Ca4SiGe3 (Cm)

Ca4SiGe3 was derived from SrGe (Cmcm) by replacing 25% of the Ge by Si in an ordered pattern, then replacing Sr by Ca.

How was it computed?
The DFT code relaxed the cell in r2SCAN, with the DFT code's soft PAW datasets, plane waves to 500 eV, Gaussian smearing of 0.1 eV. A copy was also relaxed with the hybrid HSE06, PBEsol and the machine-learned potential SevenNet-l3i5.

Computing times, on virtual CPUs of a shared AMD EPYC server
Method | k-points | One run
r2SCAN | 7×7×7 | 3.7 min on 1 CPU
PBEsol | 7×7×7 | 1.8 min on 1 CPU
r2SCAN+D3(BJ)+SOC | 7×7×7 | 4 min on 2 CPUs
HSE06 | 6×6×6 | 2.3 min on 6 CPUs
SevenNet-l3i5 | n/a | under 1 s on 1 CPU
One run is the wall time to compute the 8-atom cell from scratch, at fixed geometry with those k-points, plus any analysis of its bands, orbitals and charges, which differs between methods.

HSE06 tends to make a metal's bands too wide and its moments too large, so a GGA is often nearer to measurement. The density of states is a broadened average over interpolated bands, and can be 20% or more from the value at the Fermi level itself.

Where are the atoms?
{"space_group": "Cm (No. 8)", "abc_angstrom": [9.11, 7.961, 5.841], "angles": [90, 112.96, 90], "sites": [["Si", "2a", 0.6609, 0, 0.1423], ["Ge", "2a", 0.1632, 0, 0.1536], ["Ge", "4b", 0.088, 0.2535, 0.8521], ["Ca", "2a", 0.8076, 0, 0.7242], ["Ca", "2a", 0.3056, 0, 0.729], ["Ca", "4b", 0.4434, 0.2496, 0.2734]]}

What does the calculation predict?
Property | r2SCAN | HSE06 | PBEsol | SevenNet-l3i5
Formation energy (eV/atom) | −0.717 | −0.636 | −0.677 | −0.630
Volume per atom (Å³) | 24.38 | 24.57 | 23.74 | 24.75
Bulk modulus (GPa) | 53 | n/a | 52 | 43
Density of states at E_F (states/eV per atom) | 0.38 | 0.32 | 0.47 | n/a
Shear modulus (GPa) | 39 | n/a | 38 | 25
Debye temperature from elasticity (K) | 380 | n/a | 373 | 310

It has no band gap in r2SCAN, and the states at the Fermi level are mainly Ca d and Ge p. It has none in HSE06 either.

What is known of its stability?
At 0 K, PBEsol finds no imaginary vibration at the zone centre.